Relaxed structures: Zn3N2

In Zn3N2, one N atom in 16 (site 2 of 2) was replaced by S or As. All runs used one cell of 40 atoms, in which the atoms and the lattice relaxed.

Zn3N2 (Ia-3), relaxed in r2SCAN+D3(BJ)-ATM:
{"group": "Ia-3", "cell": {"a": 9.688}, "sites": [["N", "8b", 0.25, 0.25, 0.25], ["N", "24d", 0, 0.25, 0.479], ["Zn", "48e", 0.1018, 0.1505, 0.6264]]}

S substituting for N (site 2 of 2) in Zn3N2 (Ia-3), 1 in 16, relaxed in r2SCAN:
{"group": "C2", "cell": {"a": 13.852, "b": 9.862, "c": 9.823, "beta": 134.77}, "sites": [["N", "2a", 0, 0.0189, 0], ["N", "2b", 0, 0.4802, 0.5], ["N", "2b", 0, 0.9761, 0.5], ["N", "4c", 0.0175, 0.2414, 0.2719], ["N", "4c", 0.0224, 0.7478, 0.7741], ["N", "4c", 0.2452, 0.7452, 0.7444], ["N", "4c", 0.2471, 0.9976, 0.0198], ["N", "4c", 0.2482, 0.2513, 0.7463], ["N", "4c", 0.2488, 0.9976, 0.5167], ["S", "2a", 0, 0.5069, 0], ["Zn", "4c", 0.0986, 0.1288, 0.5031], ["Zn", "4c", 0.0992, 0.6282, 0.6958], ["Zn", "4c", 0.1019, 0.8768, 0.999], ["Zn", "4c", 0.113, 0.8571, 0.4666], ["Zn", "4c", 0.1223, 0.3551, 0.7759], ["Zn", "4c", 0.125, 0.3556, 0.2481], ["Zn", "4c", 0.1274, 0.1524, 0.9833], ["Zn", "4c", 0.1383, 0.6595, 0.299], ["Zn", "4c", 0.1461, 0.0932, 0.2693], ["Zn", "4c", 0.1537, 0.4026, 0.5398], ["Zn", "4c", 0.1589, 0.897, 0.7796], ["Zn", "4c", 0.1699, 0.6216, 0.0337]]}

S substituting for N (site 2 of 2) in Zn3N2 (Ia-3), 1 in 16, relaxed in PBEsol:
{"group": "C2", "cell": {"a": 13.808, "b": 9.829, "c": 9.789, "beta": 134.78}, "sites": [["N", "2a", 0, 0.0173, 0], ["N", "2b", 0, 0.481, 0.5], ["N", "2b", 0, 0.9765, 0.5], ["N", "4c", 0.0163, 0.2406, 0.2703], ["N", "4c", 0.0213, 0.7468, 0.7735], ["N", "4c", 0.245, 0.7453, 0.7439], ["N", "4c", 0.2471, 0.9971, 0.0191], ["N", "4c", 0.2478, 0.2511, 0.7459], ["N", "4c", 0.2487, 0.9975, 0.5158], ["S", "2a", 0, 0.5063, 0], ["Zn", "4c", 0.0979, 0.1297, 0.5024], ["Zn", "4c", 0.0984, 0.6294, 0.6952], ["Zn", "4c", 0.1017, 0.8763, 0.9977], ["Zn", "4c", 0.113, 0.8578, 0.4656], ["Zn", "4c", 0.1224, 0.3556, 0.7768], ["Zn", "4c", 0.1247, 0.3553, 0.249], ["Zn", "4c", 0.1292, 0.1522, 0.9846], ["Zn", "4c", 0.1396, 0.6591, 0.3003], ["Zn", "4c", 0.145, 0.0929, 0.2677], ["Zn", "4c", 0.1544, 0.4037, 0.5421], ["Zn", "4c", 0.1596, 0.898, 0.7785], ["Zn", "4c", 0.1692, 0.6211, 0.0337]]}

S substituting for N (site 2 of 2) in Zn3N2 (Ia-3), 1 in 16, relaxed in r2SCAN+D3(BJ)-ATM:
{"group": "C2", "cell": {"a": 13.81, "b": 9.831, "c": 9.796, "beta": 134.77}, "sites": [["N", "2a", 0, 0.0194, 0], ["N", "2b", 0, 0.4799, 0.5], ["N", "2b", 0, 0.9757, 0.5], ["N", "4c", 0.0178, 0.2415, 0.2723], ["N", "4c", 0.0227, 0.7477, 0.7745], ["N", "4c", 0.2451, 0.7452, 0.7441], ["N", "4c", 0.2471, 0.9977, 0.0202], ["N", "4c", 0.2482, 0.2514, 0.7463], ["N", "4c", 0.2487, 0.9978, 0.517], ["S", "2a", 0, 0.5072, 0], ["Zn", "4c", 0.0989, 0.1283, 0.5034], ["Zn", "4c", 0.0993, 0.6279, 0.696], ["Zn", "4c", 0.1019, 0.8771, 0.9991], ["Zn", "4c", 0.113, 0.8566, 0.4668], ["Zn", "4c", 0.1224, 0.3548, 0.7755], ["Zn", "4c", 0.1248, 0.356, 0.2478], ["Zn", "4c", 0.1273, 0.1527, 0.9832], ["Zn", "4c", 0.1383, 0.6598, 0.2989], ["Zn", "4c", 0.1464, 0.0934, 0.2696], ["Zn", "4c", 0.1537, 0.4024, 0.5394], ["Zn", "4c", 0.1591, 0.8971, 0.7799], ["Zn", "4c", 0.17, 0.6216, 0.0337]]}

As substituting for N (site 2 of 2) in Zn3N2 (Ia-3), 1 in 16, relaxed in r2SCAN:
{"group": "C2", "cell": {"a": 13.828, "b": 9.885, "c": 9.825, "beta": 134.62}, "sites": [["As", "2a", 0, 0.5062, 0], ["N", "2a", 0, 0.0175, 0], ["N", "2b", 0, 0.4823, 0.5], ["N", "2b", 0, 0.9778, 0.5], ["N", "4c", 0.0164, 0.239, 0.273], ["N", "4c", 0.0218, 0.7524, 0.7702], ["N", "4c", 0.2431, 0.743, 0.7422], ["N", "4c", 0.2447, 0.2552, 0.7442], ["N", "4c", 0.245, 0.9982, 0.0188], ["N", "4c", 0.2468, 0.9985, 0.5117], ["Zn", "4c", 0.0975, 0.6292, 0.6953], ["Zn", "4c", 0.1, 0.1302, 0.5059], ["Zn", "4c", 0.1025, 0.8757, 0.9991], ["Zn", "4c", 0.1146, 0.8597, 0.4673], ["Zn", "4c", 0.1218, 0.3571, 0.7766], ["Zn", "4c", 0.124, 0.3509, 0.2479], ["Zn", "4c", 0.1279, 0.153, 0.9839], ["Zn", "4c", 0.1328, 0.6538, 0.2904], ["Zn", "4c", 0.144, 0.0912, 0.2664], ["Zn", "4c", 0.1538, 0.4046, 0.5406], ["Zn", "4c", 0.1579, 0.8969, 0.7786], ["Zn", "4c", 0.1707, 0.6194, 0.0373]]}

As substituting for N (site 2 of 2) in Zn3N2 (Ia-3), 1 in 16, relaxed in PBEsol:
{"group": "C2", "cell": {"a": 13.783, "b": 9.859, "c": 9.793, "beta": 134.63}, "sites": [["As", "2a", 0, 0.5045, 0], ["N", "2a", 0, 0.0158, 0], ["N", "2b", 0, 0.483, 0.5], ["N", "2b", 0, 0.9778, 0.5], ["N", "4c", 0.0153, 0.2379, 0.2719], ["N", "4c", 0.0206, 0.7513, 0.7698], ["N", "4c", 0.2429, 0.7428, 0.742], ["N", "4c", 0.2445, 0.2552, 0.7439], ["N", "4c", 0.2448, 0.9976, 0.0179], ["N", "4c", 0.2468, 0.9986, 0.5113], ["Zn", "4c", 0.0965, 0.6304, 0.6945], ["Zn", "4c", 0.0994, 0.1311, 0.5058], ["Zn", "4c", 0.1023, 0.8751, 0.9978], ["Zn", "4c", 0.114, 0.8608, 0.4656], ["Zn", "4c", 0.1217, 0.3578, 0.7776], ["Zn", "4c", 0.1246, 0.3503, 0.2505], ["Zn", "4c", 0.1292, 0.1528, 0.9851], ["Zn", "4c", 0.1339, 0.6535, 0.2908], ["Zn", "4c", 0.1431, 0.091, 0.265], ["Zn", "4c", 0.1544, 0.4058, 0.5428], ["Zn", "4c", 0.1591, 0.8977, 0.7779], ["Zn", "4c", 0.1702, 0.6197, 0.0369]]}

As substituting for N (site 2 of 2) in Zn3N2 (Ia-3), 1 in 16, relaxed in r2SCAN+D3(BJ)-ATM:
{"group": "C2", "cell": {"a": 13.788, "b": 9.853, "c": 9.798, "beta": 134.63}, "sites": [["As", "2a", 0, 0.5062, 0], ["N", "2a", 0, 0.0181, 0], ["N", "2b", 0, 0.4818, 0.5], ["N", "2b", 0, 0.9774, 0.5], ["N", "4c", 0.0167, 0.239, 0.2736], ["N", "4c", 0.0223, 0.7525, 0.7706], ["N", "4c", 0.243, 0.743, 0.7417], ["N", "4c", 0.245, 0.9984, 0.0194], ["N", "4c", 0.2451, 0.2553, 0.7444], ["N", "4c", 0.2467, 0.9987, 0.5121], ["Zn", "4c", 0.0977, 0.6288, 0.6955], ["Zn", "4c", 0.1003, 0.1297, 0.5065], ["Zn", "4c", 0.1026, 0.8758, 0.9996], ["Zn", "4c", 0.1146, 0.8591, 0.4678], ["Zn", "4c", 0.1218, 0.3569, 0.7762], ["Zn", "4c", 0.124, 0.3513, 0.248], ["Zn", "4c", 0.1276, 0.1533, 0.9839], ["Zn", "4c", 0.1326, 0.6543, 0.2901], ["Zn", "4c", 0.1443, 0.0915, 0.2669], ["Zn", "4c", 0.1539, 0.4045, 0.5403], ["Zn", "4c", 0.158, 0.8969, 0.7791], ["Zn", "4c", 0.1706, 0.6194, 0.0369]]}
